Hexagonal Ta7Co3B8 from first principles

The starting structure is that of Ta7Fe3B8 (P6/mmm), with Fe replaced by Co.

Method
VASP relaxed the atoms and the lattice in PBE, with PBE PAW potentials (B, Co, Ta_pv), a 520 eV cutoff, Gaussian smearing of 0.1 eV and 4×4×8 k-points along the computed cell's own vectors. The spins are collinear and spin–orbit coupling is left out, so no moment has an orbital part. An atom's moment is the part within a sphere round it, so the atoms' moments needn't add up to the cell's. In a test, such moments on V to Ni lay typically 0.2 to 0.4 μB from measured ordered moments. In a test, a search of spin orders like the one below ended with antiparallel spins for three in four known antiferromagnets, and with parallel ones for seven in eight ferromagnets.

Computing times, on virtual CPUs of a shared Intel Xeon server
Method | k-points | Work | Runs | Total CPU time
PBE (VASP) | 4×4×8 | 1 cell of 18 atoms, relaxed | 7 | 2.4 h
A total includes any relaxation, mostly from another method's geometry, and further runs for band edges, spin states, other properties or references, whose cells and meshes can differ.

The PBE formation energy is against the pure elements, each relaxed by the same method, and has no fitted corrections. In a test on known compounds, such values lay typically 0.05 eV per atom from measured enthalpies, and over 0.18 in one case of ten. It doesn't show whether the crystal is stable against other compounds.

Results
Net spin moment of the 18-atom cell: PBE gives 0.26 μB
Formation energy: PBE gives −0.686 eV/atom
Volume: PBE gives 10.85 Å³ per atom

In PBE the state given has antiparallel spins that don't cancel, and no gap or one of under 0.1 eV. Its spins started with sizes of 2.5 μB on Co. The crystal was first relaxed from a start with parallel spins, and one other pattern of signs was then tried at that geometry. That lay 2 meV per atom of Co below the first state, so it was relaxed in its turn and is the one given. The first had no atom with a moment of 0.1 μB or more, with a net moment of 0.00 μB for this cell. So small a difference leaves the true order open. The relaxation kept the symmetry of the atoms and their starting spins. Any distortions of under 0.02 Å were then averaged out.

Structure
The crystal is hexagonal (P6/mmm). Its 18-atom cell in JSON:
{"lattice_angstrom": [[8.146, 0.0, 0.0], [-4.073, 7.0546, 0.0], [0.0, 0.0, 3.3991]], "species": ["B", "B", "B", "B", "B", "B", "B", "B", "Co", "Co", "Co", "Ta", "Ta", "Ta", "Ta", "Ta", "Ta", "Ta"], "fractional": [[0.3333, 0.6667, 0.5], [0.6667, 0.3333, 0.5], [0.2239, 0.0, 0.5], [0.2239, 0.2239, 0.5], [0.0, 0.2239, 0.5], [0.7761, 0.0, 0.5], [0.7761, 0.7761, 0.5], [0.0, 0.7761, 0.5], [0.5, 0.0, 0.5], [0.5, 0.5, 0.5], [0.0, 0.5, 0.5], [0.0, 0.0, 0.0], [0.2126, 0.4251, 0.0], [0.7874, 0.2126, 0.0], [0.5749, 0.7874, 0.0], [0.7874, 0.5749, 0.0], [0.2126, 0.7874, 0.0], [0.4251, 0.2126, 0.0]]}

Spin moments in μB, in the same order of atoms:
PBE: 0.00 0.00 0.00 0.00 0.00 0.00 0.00 0.00 0.37 0.37 −0.52 0.01 0.00 0.00 0.03 0.00 0.00 0.03